Relaxed structures: HfSn2Se6

In a sheet of HfSn2Se6, one Hf atom in 4 was replaced by Sc or Ta. All runs used one cell of 36 atoms, in which the atoms and the in-plane lattice relaxed.

A sheet of HfSn2Se6, relaxed in r2SCAN (VASP):
36
Lattice="13.2681 0 0 -6.634 11.4905 0 0 0 16.1657" pbc="T T F"
Se 2.201 0 6.517
Se 8.835 0 6.517
Se -1.1 1.906 6.517
Se 5.534 1.906 6.517
Se 2.217 3.84 6.517
Se 8.851 3.84 6.517
Se -1.116 5.745 6.517
Se 5.518 5.745 6.517
Se -4.417 7.651 6.517
Se 2.217 7.651 6.517
Se -1.1 9.585 6.517
Se 5.534 9.585 6.517
Hf 0 0 8.083
Hf 6.634 0 8.083
Sn 3.317 1.915 8.083
Sn 9.951 1.915 8.083
Sn 0 3.83 8.083
Sn 6.634 3.83 8.083
Hf -3.317 5.745 8.083
Hf 3.317 5.745 8.083
Sn 0 7.66 8.083
Sn 6.634 7.66 8.083
Sn -3.317 9.575 8.083
Sn 3.317 9.575 8.083
Se 4.434 0 9.649
Se 11.068 0 9.649
Se 1.1 1.906 9.649
Se 7.734 1.906 9.649
Se -2.217 3.84 9.649
Se 4.417 3.84 9.649
Se 1.116 5.745 9.649
Se 7.751 5.745 9.649
Se -2.217 7.651 9.649
Se 4.417 7.651 9.649
Se -5.534 9.585 9.649
Se 1.1 9.585 9.649

A sheet of HfSn2Se6, relaxed in GAM (VASP):
36
Lattice="13.5629 0 0 -6.7814 11.7458 0 0 0 16.1657" pbc="T T F"
Se 2.23 0 6.514
Se 9.012 0 6.514
Se -1.115 1.932 6.514
Se 5.666 1.932 6.514
Se 2.276 3.941 6.514
Se 9.057 3.941 6.514
Se -1.16 5.873 6.514
Se 5.621 5.873 6.514
Se -4.506 7.804 6.514
Se 2.276 7.804 6.514
Se -1.115 9.814 6.514
Se 5.666 9.814 6.514
Hf 0 0 8.083
Hf 6.781 0 8.083
Sn 3.391 1.958 8.083
Sn 10.172 1.958 8.083
Sn 0 3.915 8.083
Sn 6.781 3.915 8.083
Hf -3.391 5.873 8.083
Hf 3.391 5.873 8.083
Sn 0 7.831 8.083
Sn 6.781 7.831 8.083
Sn -3.391 9.788 8.083
Sn 3.391 9.788 8.083
Se 4.551 0 9.651
Se 11.333 0 9.651
Se 1.115 1.932 9.651
Se 7.897 1.932 9.651
Se -2.276 3.941 9.651
Se 4.506 3.941 9.651
Se 1.16 5.873 9.651
Se 7.942 5.873 9.651
Se -2.276 7.804 9.651
Se 4.506 7.804 9.651
Se -5.666 9.814 9.651
Se 1.115 9.814 9.651

Sc substituting for Hf in a sheet of HfSn2Se6, 1 in 4, relaxed in r2SCAN (VASP):
36
Lattice="13.2224 0 0 -6.6112 11.451 0 0 0 16.1657" pbc="T T F"
Se 2.234 0 6.496
Se 8.783 0 6.497
Se -1.117 1.934 6.496
Se 5.513 1.898 6.511
Se 2.22 3.845 6.497
Se 8.822 3.825 6.511
Se -1.112 5.724 6.511
Se 5.499 5.727 6.511
Se -4.391 7.606 6.497
Se 2.211 7.626 6.511
Se 5.494 9.517 6.496
Se -1.098 9.553 6.511
Sc 0 0 8.083
Hf 6.611 0 8.083
Sn 3.283 1.896 8.083
Sn 9.939 1.896 8.083
Sn 0 3.791 8.083
Sn 6.611 3.817 8.083
Hf -3.306 5.725 8.083
Hf 3.306 5.725 8.083
Sn 0 7.634 8.083
Sn 6.611 7.66 8.083
Sn -3.328 9.555 8.083
Sn 3.328 9.555 8.083
Se 4.44 0 9.669
Se 10.989 0 9.67
Se 1.117 1.934 9.67
Se 7.709 1.898 9.654
Se -2.22 3.845 9.669
Se 4.401 3.825 9.654
Se 1.112 5.724 9.654
Se 7.724 5.727 9.654
Se -2.211 7.626 9.654
Se 4.391 7.606 9.669
Se -5.494 9.517 9.67
Se 1.098 9.553 9.654

Sc substituting for Hf in a sheet of HfSn2Se6, 1 in 4, relaxed in PBEsol (GPAW):
36
Lattice="13.0741 0 0 -6.5371 11.3225 0 0 0 16.1657" pbc="T T F"
Se 2.195 0 6.483
Se 8.68 0 6.479
Se -1.098 1.901 6.483
Se 5.449 1.875 6.495
Se 2.197 3.805 6.479
Se 8.726 3.781 6.495
Se -1.101 5.656 6.495
Se 5.436 5.667 6.495
Se -4.34 7.517 6.479
Se 2.189 7.541 6.495
Se -1.088 9.448 6.495
Se 5.439 9.421 6.483
Sc 0 0 8.083
Hf 6.537 0 8.083
Sn 3.245 1.873 8.083
Sn 9.829 1.873 8.083
Sn 0 3.747 8.083
Sn 6.537 3.774 8.083
Hf -3.269 5.661 8.083
Hf 3.269 5.661 8.083
Sn 0 7.548 8.083
Sn 6.537 7.576 8.083
Sn -3.292 9.449 8.083
Sn 3.292 9.449 8.083
Se 4.394 0 9.686
Se 10.879 0 9.683
Se 1.098 1.901 9.683
Se 7.625 1.875 9.671
Se -2.197 3.805 9.686
Se 4.348 3.781 9.671
Se 1.101 5.656 9.671
Se 7.638 5.667 9.671
Se -2.189 7.541 9.671
Se 4.34 7.517 9.686
Se -5.439 9.421 9.683
Se 1.088 9.448 9.671

Sc substituting for Hf in a sheet of HfSn2Se6, 1 in 4, relaxed in GAM (VASP):
36
Lattice="13.523 0 0 -6.7615 11.7112 0 0 0 16.1657" pbc="T T F"
Se 2.275 0 6.493
Se 8.96 0 6.493
Se 5.65 1.926 6.508
Se -1.137 1.97 6.493
Se 9.03 3.93 6.508
Se 2.281 3.951 6.493
Se -1.157 5.856 6.508
Se 5.604 5.856 6.508
Se -4.48 7.76 6.493
Se 2.269 7.781 6.508
Se 5.624 9.741 6.493
Se -1.112 9.786 6.508
Sc 0 0 8.083
Hf 6.761 0 8.083
Sn 3.359 1.939 8.083
Sn 10.164 1.939 8.083
Sn 0 3.879 8.083
Sn 6.761 3.904 8.083
Hf -3.381 5.856 8.083
Hf 3.381 5.856 8.083
Sn 0 7.807 8.083
Sn 6.761 7.833 8.083
Sn -3.402 9.772 8.083
Sn 3.402 9.772 8.083
Se 4.563 0 9.673
Se 11.248 0 9.672
Se 7.873 1.926 9.658
Se 1.137 1.97 9.672
Se 4.493 3.93 9.658
Se -2.281 3.951 9.673
Se 1.157 5.856 9.658
Se 7.919 5.856 9.658
Se -2.269 7.781 9.658
Se 4.48 7.76 9.673
Se -5.624 9.741 9.672
Se 1.112 9.786 9.658

Ta substituting for Hf in a sheet of HfSn2Se6, 1 in 4, relaxed in r2SCAN (VASP):
36
Lattice="13.2723 0.001 0 -6.6352 11.4926 0 0 0 16.1657" pbc="T T F"
Se 2.178 0.001 6.425
Se 12.166 1.902 6.431
Se 5.534 9.601 6.425
Se 8.758 0.006 6.528
Se 2.24 3.905 6.528
Se 8.882 7.59 6.545
Se 5.527 1.916 6.574
Se 8.842 3.848 6.591
Se 5.519 5.746 6.58
Se -1.129 5.753 6.591
Se 2.201 7.658 6.574
Se -1.112 9.58 6.58
Ta 13.262 0.004 7.595
Hf 6.637 0.005 8.14
Sn 9.905 1.903 8.134
Sn 3.313 1.96 8.125
Sn 0.024 3.86 8.134
Hf 3.302 5.741 8.14
Sn 6.66 7.642 8.134
Sn -3.324 9.539 8.134
Sn 3.27 9.597 8.125
Sn 6.627 3.833 8.153
Hf 9.938 5.762 8.181
Sn -0.008 7.664 8.153
Se 11.253 0.003 9.478
Se 0.996 1.742 9.478
Se 7.629 9.762 9.482
Se 4.401 0.006 9.653
Se 7.712 1.892 9.726
Se 11.06 3.818 9.669
Se 4.402 3.861 9.72
Se 7.753 5.747 9.737
Se 1.13 5.754 9.726
Se -2.229 7.645 9.737
Se 4.419 7.678 9.653
Se 1.08 9.604 9.72

Ta substituting for Hf in a sheet of HfSn2Se6, 1 in 4, relaxed in PBEsol (GPAW):
36
Lattice="13.1414 0.0035 0 -6.5677 11.3756 0 0 0 16.1657" pbc="T T F"
Se 5.469 9.475 6.346
Se -4.379 11.373 6.346
Se 12.031 1.913 6.358
Se 8.61 0.013 6.515
Se 2.245 3.922 6.515
Se 5.504 1.867 6.582
Se 8.778 3.861 6.624
Se -1.171 5.701 6.624
Se 5.429 5.681 6.596
Se 8.835 7.448 6.555
Se 2.192 7.539 6.582
Se -1.073 9.511 6.596
Ta 13.132 0.005 7.464
Sn 3.282 1.946 8.077
Sn 9.803 1.886 8.103
Sn 0.027 3.826 8.103
Sn 6.562 3.793 8.139
Sn -0.005 7.586 8.139
Sn 6.598 7.562 8.099
Sn -3.287 9.438 8.099
Sn 3.235 9.502 8.077
Hf 6.598 0.008 8.264
Hf 3.255 5.662 8.264
Hf 9.827 5.729 8.355
Se 0.96 1.674 9.398
Se 7.524 9.718 9.406
Se 4.631 11.377 9.398
Se 4.325 0.011 9.658
Se 10.971 3.748 9.695
Se 4.389 7.632 9.658
Se 7.658 1.899 9.775
Se 4.37 3.785 9.759
Se 1.087 5.689 9.775
Se 7.627 5.696 9.796
Se -2.186 7.615 9.796
Se 1.098 9.48 9.759
